Relaxed structures: ZrTi2VN4

One point defect at a time was put into ZrTi2VN4: N vacancy (next to 3 Ti, 1 V and 2 Zr); Ti vacancy (site 1 of 2); Zr vacancy. The perfect cell has 32 atoms. Its lattice was held, and the atoms relaxed.

A neutral N vacancy (next to 3 Ti, 1 V and 2 Zr) in ZrTi2VN4 (F222), 32-atom cell, spin-polarized, relaxed in r2SCAN:
31
Lattice="4.3256 -4.3256 0 2.192 6.5176 -4.3227 2.192 6.5176 4.3227" pbc="T T T"
Ti 2.201 4.376 -2.177
N 4.369 4.352 -2.219
V 4.362 6.525 -2.155
N 2.172 2.174 -2.1
V 4.337 2.161 -2.142
N 6.512 2.214 -2.108
Ti 6.525 4.362 -2.115
N 6.538 6.511 -2.108
Zr 4.316 -4.299 -0.003
N 2.17 0.007 -0.016
Zr 4.35 -0.012 -0.003
N 4.365 2.145 0.006
Ti 2.297 2.154 -0.019
Ti 6.493 2.152 -0.008
N 2.19 4.319 0.003
Zr 4.354 4.357 0.005
N 6.525 4.362 -0.011
N 4.362 6.525 0.019
Ti 6.556 6.573 -0.008
Zr 4.37 8.693 0.005
N 6.534 8.731 0.003
N 4.359 10.905 0.006
Ti 6.427 10.896 -0.019
N 2.163 2.18 2.104
Ti 4.331 2.156 2.146
V 6.525 4.362 2.131
N 2.199 6.526 2.103
N 6.525 6.524 2.103
V 2.196 4.371 2.18
N 4.36 4.358 2.223
Ti 4.362 6.525 2.173

A neutral N vacancy (next to 3 Ti, 1 V and 2 Zr) in ZrTi2VN4 (F222), 32-atom cell, spin-polarized, relaxed in PBEsol:
31
Lattice="4.2922 -4.2922 0 2.1577 6.4499 -4.2625 2.1577 6.4499 4.2625" pbc="T T T"
Ti 2.168 4.339 -2.157
N 4.316 4.277 -2.197
V 4.307 6.453 -2.165
V 4.28 2.062 -2.082
N 2.134 2.159 -2.064
N 6.445 2.176 -2.068
N 6.461 6.437 -2.068
Ti 6.453 4.307 -2.04
Zr 4.281 -4.247 0.004
N 2.149 0.003 -0.009
Zr 4.309 -0.04 0.004
Ti 2.274 2.109 -0.013
N 4.318 2.105 0.009
Ti 6.43 2.127 -0.003
N 2.156 4.271 0.008
Zr 4.29 4.307 -0.003
N 6.453 4.307 -0.019
N 4.307 6.453 0.005
Ti 6.475 6.486 -0.003
Zr 4.323 8.599 -0.003
N 6.457 8.635 0.008
N 4.295 10.8 0.009
Ti 6.339 10.796 -0.013
V 6.453 4.307 1.99
Ti 4.287 2.116 2.105
N 2.14 2.179 2.065
N 6.449 2.202 2.077
N 6.457 6.411 2.077
N 4.322 4.296 2.198
V 2.175 4.394 2.181
Ti 4.307 6.453 2.162

A neutral Ti vacancy (site 1 of 2) in ZrTi2VN4 (F222), 32-atom cell, spin-polarized, relaxed in r2SCAN:
{"group": "I222", "cell": {"a": 6.117, "b": 8.645, "c": 12.317}, "sites": [["N", "4g", 0, 0.2447, 0], ["N", "4h", 0, 0.2472, 0.5], ["N", "8k", 0.0004, 0.2559, 0.2513], ["N", "8k", 0.2335, 0.4949, 0.8665], ["N", "8k", 0.2479, 0.0046, 0.8757], ["Ti", "2a", 0, 0, 0], ["Ti", "4j", 0, 0.5, 0.2562], ["Ti", "8k", 0.2404, 0.2418, 0.3821], ["V", "8k", 0.2472, 0.2455, 0.6246], ["Zr", "2b", 0, 0.5, 0.5], ["Zr", "2d", 0, 0.5, 0], ["Zr", "4i", 0, 0, 0.2535]]}

A neutral Ti vacancy (site 1 of 2) in ZrTi2VN4 (F222), 32-atom cell, spin-polarized, relaxed in PBEsol:
{"group": "I222", "cell": {"a": 6.07, "b": 8.525, "c": 12.173}, "sites": [["N", "4g", 0, 0.2632, 0], ["N", "4h", 0, 0.2568, 0.5], ["N", "8k", 0.0022, 0.2429, 0.7507], ["N", "8k", 0.236, 0.0001, 0.6317], ["N", "8k", 0.246, 0.4987, 0.6241], ["Ti", "2b", 0, 0.5, 0.5], ["Ti", "4i", 0, 0, 0.2422], ["Ti", "8k", 0.2443, 0.2571, 0.1228], ["V", "8k", 0.2267, 0.255, 0.8857], ["Zr", "2a", 0, 0, 0], ["Zr", "2c", 0, 0, 0.5], ["Zr", "4j", 0, 0.5, 0.2461]]}

A neutral Zr vacancy in ZrTi2VN4 (F222), 32-atom cell, spin-polarized, relaxed in r2SCAN:
{"group": "I222", "cell": {"a": 6.117, "b": 8.645, "c": 12.317}, "sites": [["N", "4g", 0, 0.2591, 0], ["N", "4h", 0, 0.2575, 0.5], ["N", "8k", 0.0022, 0.2429, 0.249], ["N", "8k", 0.2486, 0.4962, 0.6249], ["N", "8k", 0.2496, 0.4951, 0.124], ["Ti", "2b", 0, 0.5, 0.5], ["Ti", "2d", 0, 0.5, 0], ["Ti", "4i", 0, 0, 0.2394], ["Ti", "8k", 0.2345, 0.2345, 0.1152], ["V", "8k", 0.244, 0.241, 0.8759], ["Zr", "2c", 0, 0, 0.5], ["Zr", "4j", 0, 0.5, 0.2451]]}

A neutral Zr vacancy in ZrTi2VN4 (F222), 32-atom cell, spin-polarized, relaxed in PBEsol:
{"group": "I222", "cell": {"a": 6.07, "b": 8.525, "c": 12.173}, "sites": [["N", "4g", 0, 0.2571, 0], ["N", "4h", 0, 0.2456, 0.5], ["N", "8k", 0.0021, 0.2432, 0.2508], ["N", "8k", 0.2489, 0.0017, 0.125], ["N", "8k", 0.2493, 0.0008, 0.3775], ["Ti", "2b", 0, 0.5, 0.5], ["Ti", "2d", 0, 0.5, 0], ["Ti", "4i", 0, 0, 0.261], ["Ti", "8k", 0.2398, 0.2381, 0.6202], ["V", "8k", 0.2234, 0.2406, 0.3861], ["Zr", "2a", 0, 0, 0], ["Zr", "4j", 0, 0.5, 0.2543]]}
